Relaxed structures: SrLaZn2Si2

The outermost plane of La on both faces of a (11-20) film of SrLaZn2Si2 was replaced by Y, Ce or Gd. The film has 24 atoms in its cell. They relaxed, at the in-plane lattice that an earlier step gave it.

A (11-20) film of SrLaZn2Si2, about 8 Å thick (on the ordered crystal's own axes), relaxed in PBEsol:
24
Lattice="8.7612 0 0 0 7.2916 0 0 0 19.3146" pbc="T T F"
Sr 0 3.646 6.439
Si 2.297 1.402 6.495
Si 6.465 5.889 6.495
Zn 6.511 0.928 6.645
La 4.381 3.646 6.623
Zn 2.25 6.364 6.645
Si 6.47 2.455 8.533
Si 2.291 4.837 8.533
Sr 0 0 8.63
La 4.381 0 8.651
Zn 2.299 2.403 8.664
Zn 6.462 4.889 8.664
Zn 6.462 1.243 10.65
Sr 0 3.646 10.684
La 4.381 3.646 10.664
Zn 2.299 6.049 10.65
Si 2.291 1.191 10.782
Si 6.47 6.101 10.782
La 4.381 0 12.692
Zn 2.25 2.718 12.669
Zn 6.511 4.573 12.669
Si 6.465 2.243 12.82
Si 2.297 5.048 12.82
Sr 0 0 12.876

A (11-20) film of SrLaZn2Si2, about 8 Å thick (on the ordered crystal's own axes), relaxed in r2SCAN:
24
Lattice="8.7612 0 0 0 7.2916 0 0 0 19.3146" pbc="T T F"
Sr 0 3.646 6.349
Si 2.287 1.385 6.471
Si 6.474 5.906 6.471
Zn 6.537 0.942 6.601
La 4.381 3.646 6.554
Zn 2.224 6.349 6.601
Si 6.486 2.446 8.519
Si 2.275 4.845 8.519
Sr 0 0 8.623
La 4.381 0 8.64
Zn 2.289 2.408 8.638
Zn 6.472 4.884 8.638
Zn 6.472 1.238 10.676
Sr 0 3.646 10.692
La 4.381 3.646 10.674
Zn 2.289 6.053 10.676
Si 2.275 1.2 10.795
Si 6.486 6.092 10.795
Zn 2.224 2.703 12.714
Zn 6.537 4.588 12.714
La 4.381 0 12.76
Si 6.474 2.261 12.843
Si 2.287 5.031 12.843
Sr 0 0 12.966

A (11-20) film of SrLaZn2Si2, about 8 Å thick (on the ordered crystal's own axes), with Y for the outermost La, relaxed in PBEsol:
24
Lattice="8.7612 0 0 0 7.2916 0 0 0 19.437" pbc="T T F"
Si 2.408 1.467 6.549
Sr 0 3.646 6.491
Si 6.354 5.825 6.549
Zn 6.356 0.895 6.667
Zn 2.405 6.397 6.667
Y 4.381 3.646 6.938
Sr 0 0 8.593
Si 6.5 2.433 8.576
Si 2.262 4.859 8.576
Zn 2.272 2.415 8.737
Zn 6.489 4.877 8.737
La 4.381 0 8.758
Zn 6.489 1.231 10.7
La 4.381 3.646 10.679
Zn 2.272 6.061 10.7
Sr 0 3.646 10.844
Si 2.262 1.213 10.861
Si 6.5 6.079 10.861
Y 4.381 0 12.499
Zn 2.405 2.751 12.77
Zn 6.356 4.54 12.77
Sr 0 0 12.946
Si 6.354 2.179 12.888
Si 2.408 5.112 12.888

A (11-20) film of SrLaZn2Si2, about 8 Å thick (on the ordered crystal's own axes), with Y for the outermost La, relaxed in r2SCAN:
24
Lattice="8.7612 0 0 0 7.2916 0 0 0 19.437" pbc="T T F"
Sr 0 3.646 6.411
Si 2.392 1.456 6.518
Si 6.369 5.835 6.518
Zn 6.378 0.894 6.635
Zn 2.383 6.397 6.635
Y 4.381 3.646 6.899
Sr 0 0 8.586
Si 6.511 2.425 8.56
Si 2.25 4.867 8.56
Zn 2.271 2.416 8.713
Zn 6.49 4.876 8.713
La 4.381 0 8.755
Zn 6.49 1.23 10.724
La 4.381 3.646 10.682
Zn 2.271 6.062 10.724
Si 2.25 1.221 10.877
Sr 0 3.646 10.851
Si 6.511 6.071 10.877
Y 4.381 0 12.538
Zn 2.383 2.752 12.802
Zn 6.378 4.54 12.802
Si 6.369 2.19 12.919
Si 2.392 5.102 12.919
Sr 0 0 13.026

A (11-20) film of SrLaZn2Si2, about 8 Å thick (on the ordered crystal's own axes), with Ce for the outermost La, spin-polarized, relaxed in PBEsol:
24
Lattice="8.7612 0 0 0 7.2916 0 0 0 19.437" pbc="T T F"
Sr 0 3.646 6.475
Zn 6.39 0.949 6.642
Si 2.395 1.418 6.561
Si 6.366 5.874 6.561
Zn 2.371 6.343 6.642
Ce 4.381 3.646 6.779
Sr 0 0 8.607
Si 6.481 2.448 8.584
Si 2.28 4.843 8.584
La 4.381 0 8.728
Zn 2.292 2.41 8.738
Zn 6.469 4.881 8.738
Zn 6.469 1.236 10.699
La 4.381 3.646 10.709
Zn 2.292 6.056 10.699
Sr 0 3.646 10.83
Si 2.28 1.198 10.853
Si 6.481 6.094 10.853
Ce 4.381 0 12.658
Zn 2.371 2.697 12.795
Zn 6.39 4.595 12.795
Si 6.366 2.228 12.876
Si 2.395 5.063 12.876
Sr 0 0 12.962

A (11-20) film of SrLaZn2Si2, about 8 Å thick (on the ordered crystal's own axes), with Ce for the outermost La, spin-polarized, relaxed in r2SCAN (doubtful):
24
Lattice="8.7612 0 0 0 7.2916 0 0 0 19.437" pbc="T T F"
Sr 0 3.646 6.384
Si 2.335 1.371 6.544
Si 6.426 5.921 6.544
Zn 6.438 1.001 6.574
Ce 4.381 3.646 6.57
Zn 2.323 6.291 6.574
Sr 0 0 8.621
Si 6.47 2.446 8.588
Si 2.291 4.846 8.588
La 4.381 0 8.692
Zn 2.257 2.42 8.691
Zn 6.505 4.872 8.691
Zn 6.505 1.226 10.746
La 4.381 3.646 10.745
Zn 2.257 6.066 10.746
Si 2.291 1.2 10.849
Sr 0 3.646 10.816
Si 6.47 6.092 10.849
Ce 4.381 0 12.867
Si 6.426 2.275 12.893
Zn 2.323 2.645 12.863
Zn 6.438 4.647 12.863
Si 2.335 5.017 12.893
Sr 0 0 13.053

A (11-20) film of SrLaZn2Si2, about 8 Å thick (on the ordered crystal's own axes), with Gd for the outermost La, spin-polarized, relaxed in PBEsol:
24
Lattice="8.7612 0 0 0 7.2916 0 0 0 19.437" pbc="T T F"
Sr 0 3.646 6.492
Si 2.388 1.452 6.551
Si 6.373 5.84 6.551
Zn 6.396 0.899 6.679
Zn 2.366 6.392 6.679
Gd 4.381 3.646 6.882
Sr 0 0 8.622
Si 6.494 2.439 8.577
Si 2.268 4.852 8.577
Zn 2.28 2.411 8.737
Zn 6.481 4.881 8.737
La 4.381 0 8.751
Zn 6.481 1.235 10.699
La 4.381 3.646 10.686
Zn 2.28 6.056 10.699
Sr 0 3.646 10.815
Si 2.268 1.207 10.86
Si 6.494 6.085 10.86
Gd 4.381 0 12.555
Zn 2.366 2.746 12.758
Zn 6.396 4.545 12.758
Sr 0 0 12.945
Si 6.373 2.194 12.886
Si 2.388 5.098 12.886

A (11-20) film of SrLaZn2Si2, about 8 Å thick (on the ordered crystal's own axes), with Gd for the outermost La, spin-polarized, relaxed in r2SCAN (doubtful: the cells may be in different spin or electronic states, so their differences needn't come from the stated change):
24
Lattice="8.7612 0 0 0 7.2916 0 0 0 19.437" pbc="T T F"
Sr 0 3.646 6.387
Zn 6.297 1.001 6.55
Si 2.421 1.397 6.534
Si 6.34 5.895 6.534
Zn 2.464 6.291 6.55
Gd 4.381 3.646 6.709
Sr 0 0 8.547
Si 6.503 2.437 8.582
Si 2.258 4.855 8.582
La 4.381 0 8.739
Zn 2.228 2.425 8.689
Zn 6.533 4.867 8.689
Zn 6.533 1.221 10.748
La 4.381 3.646 10.698
Zn 2.228 6.07 10.748
Si 2.258 1.209 10.855
Sr 0 3.646 10.89
Si 6.503 6.083 10.855
Gd 4.381 0 12.728
Si 6.34 2.249 12.903
Zn 2.464 2.645 12.887
Zn 6.297 4.646 12.887
Si 2.421 5.042 12.903
Sr 0 0 13.05
